MgZr3Au2NiAl2 (Amm2)

MgZr3Au2NiAl2 was built from MgZr3Ir2NiAl2 (Amm2) by replacing Ir by Au.

We optimised the atoms and lattice with plane-wave r2SCAN, keeping the symmetry. For comparison we relaxed it with the hybrid HSE06.

Computing times, on virtual CPUs of a shared AMD EPYC server
Method | k-points | One run
r2SCAN | 9×5×5 | 87 s on 1 CPU
r2SCAN+SOC | 9×5×5 | 2 min on 2 CPUs
HSE06 | 9×5×5 | 2.2 min on 6 CPUs
One run is the wall time to compute the 9-atom cell from scratch, at fixed geometry with those k-points, plus any analysis of its bands, orbitals and charges, which differs between methods.

The cell's proportions changed by 27% as it relaxed. The properties listed below are for a state with no moment on Ni. The resistivity is only the part that phonons cause in a perfect, ordered crystal, by the Boltzmann equation with harmonic phonons and no thermal expansion. In tests, half of 74 compounds measured 1.1 to 2 times r2SCAN's value, or 1.2 to 2.1 times PBEsol's, in part from their defects. A quarter measured more, carbides often several times as much, and a few about a third less than was computed. Spin-orbit coupling is left out, and can matter with Au: in tests with Ta, W, Re, Ir and Pt, leaving it out put the resistivity 4 to 36% low. With a mean free path under about 3 nm a real metal's resistivity begins to saturate. That is left out, and may be why PBEsol puts titanium's and vanadium's about 25% high. Vanadium's is 60% high in r2SCAN, which makes its coupling too strong. The mean over directions is the inverse of the mean conductivity, and is near a polycrystal's value. HSE06 tends to make a metal's bands too wide and its moments too large, so a GGA is often nearer to measurement.

The crystal is orthorhombic (Amm2). Its primitive cell in extended XYZ format, in Å:
9
Lattice="4.0982 0 0 0 5.8352 3.4065 0 -5.8352 3.4065" pbc="T T T"
Mg 0 0 6.775
Al 0 1.367 4.313
Al 0 -1.367 4.313
Ni 2.049 0 5.052
Zr 2.049 0 2.447
Zr 2.049 -3.487 3.08
Zr 2.049 3.487 3.08
Au 0 1.991 1.755
Au 0 -1.991 1.755

Property | Method and value
Formation energy (eV/atom) | r2SCAN gives −0.610, HSE06 gives −0.595
Volume per atom (Å³) | r2SCAN gives 18.10, HSE06 gives 18.06
Resistivity from phonons at 300 K (mean over directions), in μΩ cm | r2SCAN gives 81.2

It has no band gap in r2SCAN. It has none in HSE06 either.

At 0 K, r2SCAN finds no imaginary vibration in a supercell of 144 atoms.